Tetragonal InGa2PBi2 from first principles

InGa2PBi2 was derived from InGa2PAs2 (I-4m2; itself made from GaAs by substitution) by replacing As by Bi.

How was it computed?
Structure relaxed by PBEsol in the program VASP. Also run on that structure: r2SCAN (VASP). Relaxed separately: the machine-learned potential PET-MAD-S 1.6.

Computing times, on virtual CPUs of a shared server
Method | k-points | One run
PBEsol (VASP) | 9×9×9 | 4.1 min on 2 CPUs
r2SCAN (VASP) | 9×9×9 | 7.8 min on 6 CPUs
PET-MAD-S 1.6 | n/a | under 1 s on 1 CPU
One run is the wall time to compute the 6-atom cell from scratch, at fixed geometry with those k-points, plus any analysis of its bands, orbitals and charges, which differs between methods.

The density of states is a broadened average over interpolated bands, and can be 20% or more from the value at the Fermi level itself. The formation energy's elemental references include orthorhombic P.

Where are the atoms?
data_InGa2PBi2
_symmetry_space_group_name_H-M 'I-4m2'
_symmetry_Int_Tables_number 119
_cell_length_a 4.318
_cell_length_b 4.318
_cell_length_c 18.818
_cell_angle_alpha 90
_cell_angle_beta 90
_cell_angle_gamma 90
loop_
_atom_site_label
_atom_site_fract_x
_atom_site_fract_y
_atom_site_fract_z
P1 0 0.5 0.25
Ga1 0 0 0.3151
Bi1 0.5 0 0.0984
In1 0 0 0

What does the calculation predict?
Property | Method and value
Formation energy (eV/atom) | PBEsol gives 0.031, PET-MAD-S 1.6 gives −0.071
Volume per atom (Å³) | PBEsol gives 29.24, PET-MAD-S 1.6 gives 29.70
Bulk modulus (GPa) | PET-MAD-S 1.6 gives 45
Density of states at E_F (states/eV per atom) | PBEsol gives 0.15, r2SCAN gives 0.08
Shear modulus (GPa) | PET-MAD-S 1.6 gives 22
Highest phonon at Γ (cm⁻¹) | PET-MAD-S 1.6 gives 292

It has no band gap in PBEsol.

What is known of its stability?
At 0 K, local-orbital PBE in the program SIESTA finds no imaginary vibration at the zone centre. In PBEsol it is unstable against its elements.